Crystal record: TaMo2GeSi5 (Cm)

This crystal was derived from VMo2GeSi5 (Cm; itself made from MoSi2 by substitution) by replacing V by Ta.

We optimised the atoms and lattice with plane-wave r2SCAN in VASP, keeping the symmetry. For comparison we relaxed it with PBEsol (GPAW) and the machine-learned potential MACE-MPA-0.

Computing times, on virtual CPUs of a shared Intel Xeon server
Method | k-points | One run
r2SCAN (VASP) | 7×7×7 | not given
r2SCAN (GPAW) | 7×7×7 | 3.6 min on 8 CPUs
PBEsol (GPAW) | 7×7×7 | 1.9 min on 6 CPUs
revTPSS (VASP) | 7×7×7 | not given
MACE-MPA-0 | n/a | under 1 s on 1 CPU
One run is the wall time to compute the 9-atom cell from scratch, at fixed geometry with those k-points, plus any analysis of its bands, orbitals and charges, which differs between methods.

The density of states is a broadened average over interpolated bands, and can be 20% or more from the value at the Fermi level itself.

The crystal is monoclinic (Cm). Its primitive cell in fractional coordinates:
a, b, c = 6.508, 6.508, 4.602 Å; α, β, γ = 100.38°, 100.38°, 41.31°
Si 0.778 0.778 0.8862
Si 0.8861 0.8861 0.4471
Si 0.5587 0.5587 0.7811
Si 0.1128 0.1128 0.5545
Si 0.2204 0.2204 0.1116
Ta 0.0004 0.0004 0.9964
Ge 0.4439 0.4439 0.2233
Mo 0.6687 0.6687 0.3328
Mo 0.3311 0.3311 0.6671

Method | Formation energy (eV/atom) | Volume per atom (Å³) | Bulk modulus (GPa) | Density of states at E_F (states/eV per atom)
r2SCAN | −0.346 | 14.03 | n/a | 0.29
PBEsol | −0.489 | 13.95 | n/a | 0.31
MACE-MPA-0 | −0.400 | 14.07 | 219 | n/a

It has no band gap in r2SCAN, and the states at the Fermi level are mainly Mo d and Ta d.

At 0 K, MACE-MPA-0 finds no imaginary vibration in a supercell of 72 atoms.